Relaxed structures: InGaP2

A uniaxial stress strained InGaP2 along [110]. Positive strain is tensile. Indices refer to the conventional cell of the ordered crystal (P-4m2). On the cubic axes of the simpler crystal in which Ga and In aren't told apart, [110] is of the type <100>. The atoms and the rest of the lattice relaxed, so that the only stress is the imposed one.

InGaP2 (P-4m2), -0.75% uniaxial strain along [110], relaxed in PBEsol (VASP):
{"group": "C222", "cell": {"a": 5.598, "b": 5.655, "c": 5.705}, "sites": [["Ga", "2a", 0, 0, 0], ["In", "2c", 0, 0.5, 0.5], ["P", "4k", 0.25, 0.25, 0.2288]]}

InGaP2 (P-4m2), +0.75% uniaxial strain along [110], relaxed in PBEsol (VASP):
{"group": "C222", "cell": {"a": 5.626, "b": 5.683, "c": 5.676}, "sites": [["Ga", "2a", 0, 0, 0], ["In", "2c", 0, 0.5, 0.5], ["P", "4k", 0.25, 0.25, 0.7712]]}

InGaP2 (P-4m2), +1.5% uniaxial strain along [110], relaxed in PBEsol (VASP):
{"group": "C222", "cell": {"a": 5.613, "b": 5.725, "c": 5.663}, "sites": [["Ga", "2a", 0, 0, 0], ["In", "2c", 0, 0.5, 0.5], ["P", "4k", 0.25, 0.25, 0.7712]]}

InGaP2 (P-4m2), +1.5% uniaxial strain along [110], other dimensions held, relaxed in PBEsol (VASP):
{"group": "C222", "cell": {"a": 5.64, "b": 5.725, "c": 5.69}, "sites": [["Ga", "2a", 0, 0, 0], ["In", "2c", 0, 0.5, 0.5], ["P", "4k", 0.25, 0.25, 0.771]]}
